Relaxed structures: YVO4

Biaxial strain was applied to YVO4 in the (100) plane. Positive strain is tensile. The atoms and the rest of the lattice relaxed, so that the only stress is the imposed one.

YVO4 (I41/a), -2.4% biaxial strain in the (100) plane, relaxed in HSE06 (VASP):
{"group": "C2/c", "cell": {"a": 7.031, "b": 10.933, "c": 4.897, "beta": 133.1}, "sites": [["O", "8f", 0.1421, 0.2941, 0.1387], ["O", "8f", 0.2487, 0.0436, 0.3504], ["V", "4e", 0, 0.3786, 0.25], ["Y", "4e", 0, 0.1254, 0.75]]}

YVO4 (I41/a), -2.4% biaxial strain in the (100) plane, relaxed in PBEsol (VASP):
{"group": "C2/c", "cell": {"a": 7.005, "b": 10.859, "c": 4.888, "beta": 132.89}, "sites": [["O", "8f", 0.1446, 0.2931, 0.1408], ["O", "8f", 0.2475, 0.0421, 0.3441], ["V", "4e", 0, 0.3799, 0.25], ["Y", "4e", 0, 0.1255, 0.75]]}

YVO4 (I41/a), -2.4% biaxial strain in the (100) plane, relaxed in r2SCAN (VASP):
{"group": "C2/c", "cell": {"a": 7.048, "b": 10.931, "c": 4.913, "beta": 133.0}, "sites": [["O", "8f", 0.1442, 0.2935, 0.1408], ["O", "8f", 0.2485, 0.0427, 0.347], ["V", "4e", 0, 0.3792, 0.25], ["Y", "4e", 0, 0.1255, 0.75]]}

YVO4 (I41/a), -1.2% biaxial strain in the (100) plane, relaxed in HSE06 (VASP):
{"group": "C2/c", "cell": {"a": 7.067, "b": 11.068, "c": 4.958, "beta": 134.1}, "sites": [["O", "8f", 0.1427, 0.2945, 0.1392], ["O", "8f", 0.2477, 0.0444, 0.3525], ["V", "4e", 0, 0.3765, 0.25], ["Y", "4e", 0, 0.1252, 0.75]]}

YVO4 (I41/a), -1.2% biaxial strain in the (100) plane, relaxed in PBEsol (VASP):
{"group": "C2/c", "cell": {"a": 7.048, "b": 10.992, "c": 4.949, "beta": 133.99}, "sites": [["O", "8f", 0.1453, 0.2933, 0.1408], ["O", "8f", 0.2464, 0.0429, 0.3473], ["V", "4e", 0, 0.3772, 0.25], ["Y", "4e", 0, 0.1252, 0.75]]}

YVO4 (I41/a), -1.2% biaxial strain in the (100) plane, relaxed in r2SCAN (VASP):
{"group": "C2/c", "cell": {"a": 7.087, "b": 11.066, "c": 4.973, "beta": 134.05}, "sites": [["O", "8f", 0.1447, 0.2938, 0.1411], ["O", "8f", 0.2474, 0.0435, 0.3495], ["V", "4e", 0, 0.3768, 0.25], ["Y", "4e", 0, 0.1252, 0.75]]}

YVO4 (I41/a), +1.2% biaxial strain in the (100) plane, relaxed in HSE06 (VASP):
{"group": "C2/c", "cell": {"a": 7.077, "b": 11.336, "c": 4.963, "beta": 134.14}, "sites": [["O", "8f", 0.1419, 0.2041, 0.1377], ["O", "8f", 0.2472, 0.454, 0.3533], ["V", "4e", 0, 0.1238, 0.25], ["Y", "4e", 0, 0.3747, 0.75]]}

YVO4 (I41/a), +1.2% biaxial strain in the (100) plane, relaxed in PBEsol (VASP):
{"group": "C2/c", "cell": {"a": 7.054, "b": 11.259, "c": 4.949, "beta": 134.06}, "sites": [["O", "8f", 0.144, 0.2054, 0.1383], ["O", "8f", 0.2454, 0.4556, 0.3487], ["V", "4e", 0, 0.1233, 0.25], ["Y", "4e", 0, 0.3747, 0.75]]}

YVO4 (I41/a), +1.2% biaxial strain in the (100) plane, relaxed in r2SCAN (VASP):
{"group": "C2/c", "cell": {"a": 7.095, "b": 11.334, "c": 4.976, "beta": 134.11}, "sites": [["O", "8f", 0.1436, 0.2049, 0.1389], ["O", "8f", 0.2466, 0.4549, 0.3507], ["V", "4e", 0, 0.1236, 0.25], ["Y", "4e", 0, 0.3747, 0.75]]}

YVO4 (I41/a), +2.4% biaxial strain in the (100) plane, relaxed in HSE06 (VASP):
{"group": "C2/c", "cell": {"a": 7.061, "b": 11.471, "c": 4.907, "beta": 133.3}, "sites": [["O", "8f", 0.141, 0.2034, 0.1358], ["O", "8f", 0.2478, 0.453, 0.353], ["V", "4e", 0, 0.1228, 0.25], ["Y", "4e", 0, 0.3742, 0.75]]}

YVO4 (I41/a), +2.4% biaxial strain in the (100) plane, relaxed in PBEsol (VASP):
{"group": "C2/c", "cell": {"a": 7.033, "b": 11.393, "c": 4.891, "beta": 133.18}, "sites": [["O", "8f", 0.1428, 0.2045, 0.136], ["O", "8f", 0.2458, 0.4547, 0.3483], ["V", "4e", 0, 0.1221, 0.25], ["Y", "4e", 0, 0.3744, 0.75]]}

YVO4 (I41/a), +2.4% biaxial strain in the (100) plane, relaxed in r2SCAN (VASP):
{"group": "C2/c", "cell": {"a": 7.074, "b": 11.469, "c": 4.919, "beta": 133.23}, "sites": [["O", "8f", 0.1423, 0.2041, 0.1366], ["O", "8f", 0.2471, 0.4541, 0.3503], ["V", "4e", 0, 0.1223, 0.25], ["Y", "4e", 0, 0.3743, 0.75]]}

YVO4 (I41/a), +2.4% biaxial strain in the (100) plane, other dimensions held, relaxed in HSE06 (VASP):
{"group": "C2/c", "cell": {"a": 7.183, "b": 11.471, "c": 5.019, "beta": 134.32}, "sites": [["O", "8f", 0.1398, 0.2032, 0.1362], ["O", "8f", 0.2479, 0.4528, 0.3558], ["V", "4e", 0, 0.1243, 0.25], ["Y", "4e", 0, 0.3745, 0.75]]}

YVO4 (I41/a), +2.4% biaxial strain in the (100) plane, other dimensions held, relaxed in PBEsol (VASP):
{"group": "C2/c", "cell": {"a": 7.169, "b": 11.393, "c": 5.009, "beta": 134.32}, "sites": [["O", "8f", 0.1418, 0.2044, 0.1364], ["O", "8f", 0.2459, 0.4543, 0.3516], ["V", "4e", 0, 0.1241, 0.25], ["Y", "4e", 0, 0.3746, 0.75]]}

YVO4 (I41/a), +2.4% biaxial strain in the (100) plane, other dimensions held, relaxed in r2SCAN (VASP):
{"group": "C2/c", "cell": {"a": 7.206, "b": 11.469, "c": 5.034, "beta": 134.32}, "sites": [["O", "8f", 0.1414, 0.204, 0.1371], ["O", "8f", 0.2472, 0.4537, 0.3534], ["V", "4e", 0, 0.1243, 0.25], ["Y", "4e", 0, 0.3745, 0.75]]}
